Relaxed structures: MgAu2ZnGa

In MgAu2ZnGa, every Mg atom was replaced by In, Hg or Pb. Each began in the structure of MgAu2ZnGa, and the atoms and the lattice relaxed within its symmetry.

MgAu2ZnGa (P3m1), relaxed in PBEsol (our DFT code):
{"group": "P3m1", "cell": {"a": 4.503, "c": 5.134}, "sites": [["Au", "1b", "1/3", "2/3", 0.1726], ["Au", "1c", "2/3", "1/3", 0.8462], ["Ga", "1c", "2/3", "1/3", 0.3599], ["Mg", "1a", 0, 0, 0.0024], ["Zn", "1b", "1/3", "2/3", 0.6625]]}

MgAu2ZnGa (P3m1), relaxed in BEEF-vdW (VASP):
{"group": "P3m1", "cell": {"a": 4.623, "c": 5.298}, "sites": [["Au", "1b", "1/3", "2/3", 0.1774], ["Au", "1c", "2/3", "1/3", 0.8393], ["Ga", "1c", "2/3", "1/3", 0.3547], ["Mg", "1a", 0, 0, 0.0071], ["Zn", "1b", "1/3", "2/3", 0.6652]]}

MgAu2ZnGa (P3m1), relaxed in HSE03 (our DFT code):
{"group": "P3m1", "cell": {"a": 4.549, "c": 5.183}, "sites": [["Au", "1b", "1/3", "2/3", 0.1674], ["Au", "1c", "2/3", "1/3", 0.8489], ["Ga", "1c", "2/3", "1/3", 0.3612], ["Mg", "1a", 0, 0, 0.0088], ["Zn", "1b", "1/3", "2/3", 0.6575]]}

MgAu2ZnGa (P3m1), relaxed in HSE06 (our DFT code):
{"group": "P3m1", "cell": {"a": 4.544, "c": 5.175}, "sites": [["Au", "1b", "1/3", "2/3", 0.1665], ["Au", "1c", "2/3", "1/3", 0.8498], ["Ga", "1c", "2/3", "1/3", 0.3619], ["Mg", "1a", 0, 0, 0.0087], ["Zn", "1b", "1/3", "2/3", 0.6568]]}

MgAu2ZnGa (P3m1), relaxed in vdW-DF2 (SIESTA):
{"group": "P3m1", "cell": {"a": 4.698, "c": 5.536}, "sites": [["Au", "1b", "1/3", "2/3", 0.1811], ["Au", "1c", "2/3", "1/3", 0.8379], ["Ga", "1c", "2/3", "1/3", 0.3555], ["Mg", "1a", 0, 0, 0.9991], ["Zn", "1b", "1/3", "2/3", 0.67]]}

InAu2ZnGa (P3m1), relaxed in BEEF-vdW (VASP):
{"group": "P3m1", "cell": {"a": 4.435, "c": 6.477}, "sites": [["Au", "1b", "1/3", "2/3", 0.2393], ["Au", "1c", "2/3", "1/3", 0.7789], ["Ga", "1c", "2/3", "1/3", 0.3616], ["In", "1a", 0, 0, 0.004], ["Zn", "1b", "1/3", "2/3", 0.66]]}

InAu2ZnGa (P3m1), relaxed in r2SCAN (our DFT code):
{"group": "P3m1", "cell": {"a": 4.301, "c": 6.261}, "sites": [["Au", "1b", "1/3", "2/3", 0.2388], ["Au", "1c", "2/3", "1/3", 0.779], ["Ga", "1c", "2/3", "1/3", 0.364], ["In", "1a", 0, 0, 0.0048], ["Zn", "1b", "1/3", "2/3", 0.6571]]}

InAu2ZnGa (P3m1), relaxed in HSE03 (our DFT code) (doubtful: it relaxed to a cell whose proportions differ from the given one's by over 8%):
{"group": "P3m1", "cell": {"a": 4.472, "c": 5.732}, "sites": [["Au", "1b", "1/3", "2/3", 0.2216], ["Au", "1c", "2/3", "1/3", 0.7948], ["Ga", "1c", "2/3", "1/3", 0.3476], ["In", "1a", 0, 0, 0.0038], ["Zn", "1b", "1/3", "2/3", 0.6759]]}

HgAu2ZnGa (P3m1), relaxed in BEEF-vdW (VASP):
{"group": "P3m1", "cell": {"a": 4.544, "c": 6.096}, "sites": [["Au", "1b", "1/3", "2/3", 0.2447], ["Au", "1c", "2/3", "1/3", 0.773], ["Ga", "1c", "2/3", "1/3", 0.3417], ["Hg", "1a", 0, 0, 0.0004], ["Zn", "1b", "1/3", "2/3", 0.684]]}

HgAu2ZnGa (P3m1), relaxed in r2SCAN (our DFT code):
{"group": "P3m1", "cell": {"a": 4.398, "c": 5.861}, "sites": [["Au", "1b", "1/3", "2/3", 0.2354], ["Au", "1c", "2/3", "1/3", 0.7818], ["Ga", "1c", "2/3", "1/3", 0.3487], ["Hg", "1a", 0, 0, 0.0016], ["Zn", "1b", "1/3", "2/3", 0.6763]]}

HgAu2ZnGa (P3m1), relaxed in HSE03 (our DFT code):
{"group": "P3m1", "cell": {"a": 4.576, "c": 5.398}, "sites": [["Au", "1b", "1/3", "2/3", 0.207], ["Au", "1c", "2/3", "1/3", 0.8129], ["Ga", "1c", "2/3", "1/3", 0.3448], ["Hg", "1a", 0, 0, 0.9983], ["Zn", "1b", "1/3", "2/3", 0.6807]]}

PbAu2ZnGa (P3m1), relaxed in BEEF-vdW (VASP):
{"group": "P3m1", "cell": {"a": 4.448, "c": 6.964}, "sites": [["Au", "1b", "1/3", "2/3", 0.264], ["Au", "1c", "2/3", "1/3", 0.7545], ["Ga", "1c", "2/3", "1/3", 0.3688], ["Pb", "1a", 0, 0, 0.0044], ["Zn", "1b", "1/3", "2/3", 0.652]]}

PbAu2ZnGa (P3m1), relaxed in r2SCAN (our DFT code) (doubtful: it relaxed to a cell whose proportions differ from the given one's by over 8%):
{"group": "P3m1", "cell": {"a": 4.125, "c": 7.369}, "sites": [["Au", "1b", "1/3", "2/3", 0.2629], ["Au", "1c", "2/3", "1/3", 0.7552], ["Ga", "1c", "2/3", "1/3", 0.3978], ["Pb", "1a", 0, 0, 0.007], ["Zn", "1b", "1/3", "2/3", 0.6207]]}

PbAu2ZnGa (P3m1), relaxed in HSE03 (our DFT code):
{"group": "P3m1", "cell": {"a": 4.252, "c": 7.1}, "sites": [["Au", "1b", "1/3", "2/3", 0.2624], ["Au", "1c", "2/3", "1/3", 0.7574], ["Ga", "1c", "2/3", "1/3", 0.3829], ["Pb", "1a", 0, 0, 0.0063], ["Zn", "1b", "1/3", "2/3", 0.6348]]}

PbAu2ZnGa (P3m1), relaxed in HSE06 (our DFT code):
{"group": "P3m1", "cell": {"a": 4.246, "c": 7.092}, "sites": [["Au", "1b", "1/3", "2/3", 0.262], ["Au", "1c", "2/3", "1/3", 0.7578], ["Ga", "1c", "2/3", "1/3", 0.3831], ["Pb", "1a", 0, 0, 0.0065], ["Zn", "1b", "1/3", "2/3", 0.6343]]}

PbAu2ZnGa (P3m1), relaxed in vdW-DF2 (SIESTA) (doubtful: it relaxed to a cell whose proportions differ from the given one's by over 8%):
{"group": "P3m1", "cell": {"a": 4.474, "c": 7.629}, "sites": [["Au", "1b", "1/3", "2/3", 0.2643], ["Au", "1c", "2/3", "1/3", 0.7558], ["Ga", "1c", "2/3", "1/3", 0.3829], ["Pb", "1a", 0, 0, 0.0053], ["Zn", "1b", "1/3", "2/3", 0.6354]]}
